Relaxed structures: NiSbS

Films of NiSbS with (001) faces were cut to different thicknesses. Each has the bulk's composition, and bare surfaces. The in-plane lattice was held at the bulk's, and all atoms relaxed.

The (001) surface of NiSbS (P213), 6.0 Å film, relaxed in PBE (VASP):
12
Lattice="5.9555 0 0 0 5.9555 0 0 0 17.5188" pbc="T T F"
Sb 3.769 3.835 6.518
S 5.106 0.803 6.693
Ni 0.001 2.763 7.338
Ni 3.153 0.093 7.606
S 2.217 2.239 7.771
Sb 0.761 5.156 7.8
Sb 5.194 2.178 9.718
S 3.738 5.217 9.748
Ni 2.803 3.071 9.912
Ni -0.001 5.741 10.181
S 0.849 3.781 10.826
Sb 2.186 0.857 11.001

The (001) surface of NiSbS (P213), 8.9 Å film, relaxed in PBE (VASP):
18
Lattice="5.9555 0 0 0 5.9555 0 0 0 20.497" pbc="T T F"
Sb 3.796 4.016 6.482
S 5.137 0.972 6.681
Ni 0.042 2.959 7.334
Ni 3.154 0.276 7.577
S 2.267 2.423 7.837
Sb 0.753 5.327 7.846
Sb 5.198 2.213 9.583
S 3.754 5.221 9.567
Ni 2.877 3.127 10.157
Ni 5.855 5.807 10.34
Sb 2.22 0.765 10.913
S 0.776 3.713 10.93
S 5.245 0.554 12.66
Sb 3.731 3.606 12.651
Ni 0.176 2.702 12.92
Ni 3.02 0.019 13.163
S 2.159 2.006 13.816
Sb 0.818 4.917 14.015

The (001) surface of NiSbS (P213), 11.9 Å film, relaxed in PBE (VASP):
24
Lattice="5.9555 0 0 0 5.9555 0 0 0 23.4751" pbc="T T F"
Sb 3.808 3.909 6.458
S 5.176 0.854 6.635
Ni 0.069 2.867 7.309
Ni 3.179 0.179 7.532
S 2.29 2.318 7.821
Sb 0.774 5.24 7.849
Sb 5.182 2.138 9.544
S 3.736 5.154 9.57
Ni 2.867 3.022 10.156
Ni 5.861 5.739 10.346
Sb 2.23 0.686 10.983
S 0.741 3.629 10.999
S 5.214 0.651 12.476
Sb 3.725 3.664 12.492
Ni 0.095 2.762 13.129
Ni 3.088 0.044 13.319
S 2.22 2.176 13.905
Sb 0.774 5.116 13.932
Sb 5.182 2.262 15.627
S 3.665 5.296 15.654
Ni 2.777 3.157 15.943
Ni 5.887 5.845 16.167
S 0.78 3.831 16.84
Sb 2.148 0.931 17.017
